Relaxed structures: La3InO

A uniaxial stress strained La3InO along [110]. Positive strain is tensile. Indices refer to the conventional cell of the ordered crystal (Pm-3m). The atoms and the rest of the lattice relaxed, so that the only stress is the imposed one.

La3InO (Pm-3m), relaxed in r2SCAN+D4:
{"group": "Pm-3m", "cell": {"a": 5.072}, "sites": [["In", "1a", 0, 0, 0], ["La", "3c", 0, 0.5, 0.5], ["O", "1b", 0.5, 0.5, 0.5]]}

La3InO (Pm-3m), +0.75% uniaxial strain along [110], relaxed in r2SCAN:
{"group": "Cmmm", "cell": {"a": 7.176, "b": 7.247, "c": 5.077}, "sites": [["In", "2a", 0, 0, 0], ["La", "2b", 0, 0.5, 0], ["La", "4f", 0.25, 0.25, 0.5], ["O", "2c", 0, 0.5, 0.5]]}

La3InO (Pm-3m), +0.75% uniaxial strain along [110], relaxed in PBEsol:
{"group": "Cmmm", "cell": {"a": 7.069, "b": 7.14, "c": 5.003}, "sites": [["In", "2a", 0, 0, 0], ["La", "2b", 0, 0.5, 0], ["La", "4f", 0.25, 0.25, 0.5], ["O", "2c", 0, 0.5, 0.5]]}

La3InO (Pm-3m), +0.75% uniaxial strain along [110], relaxed in r2SCAN+D4:
{"group": "Cmmm", "cell": {"a": 7.156, "b": 7.226, "c": 5.063}, "sites": [["In", "2a", 0, 0, 0], ["La", "2b", 0, 0.5, 0], ["La", "4f", 0.25, 0.25, 0.5], ["O", "2c", 0, 0.5, 0.5]]}

La3InO (Pm-3m), +0.75% uniaxial strain along [110], relaxed in HSE06:
{"group": "Cmmm", "cell": {"a": 7.164, "b": 7.235, "c": 5.069}, "sites": [["In", "2a", 0, 0, 0], ["La", "2b", 0, 0.5, 0], ["La", "4f", 0.25, 0.25, 0.5], ["O", "2c", 0, 0.5, 0.5]]}

La3InO (Pm-3m), +1.5% uniaxial strain along [110], relaxed in r2SCAN:
{"group": "Cmmm", "cell": {"a": 7.161, "b": 7.301, "c": 5.068}, "sites": [["In", "2a", 0, 0, 0], ["La", "2b", 0, 0.5, 0], ["La", "4f", 0.25, 0.25, 0.5], ["O", "2c", 0, 0.5, 0.5]]}

La3InO (Pm-3m), +1.5% uniaxial strain along [110], relaxed in PBEsol:
{"group": "Cmmm", "cell": {"a": 7.052, "b": 7.193, "c": 4.995}, "sites": [["In", "2a", 0, 0, 0], ["La", "2b", 0, 0.5, 0], ["La", "4f", 0.25, 0.25, 0.5], ["O", "2c", 0, 0.5, 0.5]]}

La3InO (Pm-3m), +1.5% uniaxial strain along [110], relaxed in r2SCAN+D4:
{"group": "Cmmm", "cell": {"a": 7.14, "b": 7.28, "c": 5.055}, "sites": [["In", "2a", 0, 0, 0], ["La", "2b", 0, 0.5, 0], ["La", "4f", 0.25, 0.25, 0.5], ["O", "2c", 0, 0.5, 0.5]]}

La3InO (Pm-3m), +1.5% uniaxial strain along [110], relaxed in HSE06:
{"group": "Cmmm", "cell": {"a": 7.148, "b": 7.288, "c": 5.06}, "sites": [["In", "2a", 0, 0, 0], ["La", "2b", 0, 0.5, 0], ["La", "4f", 0.25, 0.25, 0.5], ["O", "2c", 0, 0.5, 0.5]]}

La3InO (Pm-3m), +2.25% uniaxial strain along [110], relaxed in r2SCAN:
{"group": "Cmmm", "cell": {"a": 7.146, "b": 7.355, "c": 5.059}, "sites": [["In", "2a", 0, 0, 0], ["La", "2b", 0, 0.5, 0], ["La", "4f", 0.25, 0.25, 0.5], ["O", "2c", 0, 0.5, 0.5]]}

La3InO (Pm-3m), +2.25% uniaxial strain along [110], relaxed in PBEsol:
{"group": "Cmmm", "cell": {"a": 7.036, "b": 7.246, "c": 4.987}, "sites": [["In", "2a", 0, 0, 0], ["La", "2b", 0, 0.5, 0], ["La", "4f", 0.25, 0.25, 0.5], ["O", "2c", 0, 0.5, 0.5]]}

La3InO (Pm-3m), +2.25% uniaxial strain along [110], relaxed in r2SCAN+D4:
{"group": "Cmmm", "cell": {"a": 7.125, "b": 7.334, "c": 5.046}, "sites": [["In", "2a", 0, 0, 0], ["La", "2b", 0, 0.5, 0], ["La", "4f", 0.25, 0.25, 0.5], ["O", "2c", 0, 0.5, 0.5]]}

La3InO (Pm-3m), +2.25% uniaxial strain along [110], relaxed in HSE06:
{"group": "Cmmm", "cell": {"a": 7.133, "b": 7.342, "c": 5.051}, "sites": [["In", "2a", 0, 0, 0], ["La", "2b", 0, 0.5, 0], ["La", "4f", 0.25, 0.25, 0.5], ["O", "2c", 0, 0.5, 0.5]]}

La3InO (Pm-3m), +2.25% uniaxial strain along [110], other dimensions held, relaxed in r2SCAN:
{"group": "Cmmm", "cell": {"a": 7.193, "b": 7.355, "c": 5.086}, "sites": [["In", "2a", 0, 0, 0], ["La", "2b", 0, 0.5, 0], ["La", "4f", 0.25, 0.25, 0.5], ["O", "2c", 0, 0.5, 0.5]]}

La3InO (Pm-3m), +2.25% uniaxial strain along [110], other dimensions held, relaxed in PBEsol:
{"group": "Cmmm", "cell": {"a": 7.086, "b": 7.246, "c": 5.011}, "sites": [["In", "2a", 0, 0, 0], ["La", "2b", 0, 0.5, 0], ["La", "4f", 0.25, 0.25, 0.5], ["O", "2c", 0, 0.5, 0.5]]}

La3InO (Pm-3m), +2.25% uniaxial strain along [110], other dimensions held, relaxed in r2SCAN+D4:
{"group": "Cmmm", "cell": {"a": 7.172, "b": 7.334, "c": 5.072}, "sites": [["In", "2a", 0, 0, 0], ["La", "2b", 0, 0.5, 0], ["La", "4f", 0.25, 0.25, 0.5], ["O", "2c", 0, 0.5, 0.5]]}

La3InO (Pm-3m), +2.25% uniaxial strain along [110], other dimensions held, relaxed in HSE06:
{"group": "Cmmm", "cell": {"a": 7.181, "b": 7.342, "c": 5.078}, "sites": [["In", "2a", 0, 0, 0], ["La", "2b", 0, 0.5, 0], ["La", "4f", 0.25, 0.25, 0.5], ["O", "2c", 0, 0.5, 0.5]]}
